Relaxed structures: InGaAl2O6

A uniaxial stress strained InGaAl2O6 along [001]. Positive strain is tensile. Indices refer to the conventional cell of the ordered crystal (Cm). The atoms and the rest of the lattice relaxed, so that the only stress is the imposed one.

InGaAl2O6 (Cm), +0.5% uniaxial strain along [001], relaxed in LDA (VASP):
{"group": "Cm", "cell": {"a": 11.299, "b": 2.983, "c": 6.208, "beta": 105.24}, "sites": [["Al", "2a", 0.1587, 0.5, 0.327], ["Al", "2a", 0.3408, 0, 0.6557], ["Ga", "2a", 0.3888, 0.5, 0.1816], ["In", "2a", 0.1224, 0, 0.8239], ["O", "2a", 0.1694, 0, 0.5283], ["O", "2a", 0.1898, 0, 0.1574], ["O", "2a", 0.3067, 0.5, 0.8666], ["O", "2a", 0.3358, 0.5, 0.4549], ["O", "2a", 0.4889, 0, 0.2306], ["O", "2a", 0.4986, 0, 0.7739]]}

InGaAl2O6 (Cm), +1% uniaxial strain along [001], relaxed in LDA (VASP):
{"group": "Cm", "cell": {"a": 11.249, "b": 2.981, "c": 6.239, "beta": 105.29}, "sites": [["Al", "2a", 0.1585, 0.5, 0.3275], ["Al", "2a", 0.3411, 0, 0.6545], ["Ga", "2a", 0.3875, 0.5, 0.181], ["In", "2a", 0.1236, 0, 0.8246], ["O", "2a", 0.1688, 0, 0.5275], ["O", "2a", 0.1911, 0, 0.1579], ["O", "2a", 0.3057, 0.5, 0.866], ["O", "2a", 0.3365, 0.5, 0.4559], ["O", "2a", 0.4883, 0, 0.2294], ["O", "2a", 0.4991, 0, 0.7757]]}

InGaAl2O6 (Cm), +1.5% uniaxial strain along [001], relaxed in LDA (VASP):
{"group": "Cm", "cell": {"a": 11.196, "b": 2.979, "c": 6.27, "beta": 105.33}, "sites": [["Al", "2a", 0.1583, 0.5, 0.328], ["Al", "2a", 0.3413, 0, 0.653], ["Ga", "2a", 0.3861, 0.5, 0.1802], ["In", "2a", 0.1249, 0, 0.8255], ["O", "2a", 0.1682, 0, 0.5266], ["O", "2a", 0.1924, 0, 0.1587], ["O", "2a", 0.3045, 0.5, 0.8654], ["O", "2a", 0.3371, 0.5, 0.457], ["O", "2a", 0.4876, 0, 0.2279], ["O", "2a", 0.4996, 0, 0.7777]]}

InGaAl2O6 (Cm), +1.5% uniaxial strain along [001], other dimensions held, relaxed in LDA (VASP):
{"group": "Cm", "cell": {"a": 11.373, "b": 2.985, "c": 6.27, "beta": 105.44}, "sites": [["Al", "2a", 0.1585, 0.5, 0.327], ["Al", "2a", 0.3414, 0, 0.6549], ["Ga", "2a", 0.3889, 0.5, 0.1825], ["In", "2a", 0.1233, 0, 0.8237], ["O", "2a", 0.1704, 0, 0.5294], ["O", "2a", 0.1874, 0, 0.1569], ["O", "2a", 0.307, 0.5, 0.8681], ["O", "2a", 0.3353, 0.5, 0.454], ["O", "2a", 0.4886, 0, 0.2319], ["O", "2a", 0.4991, 0, 0.7717]]}
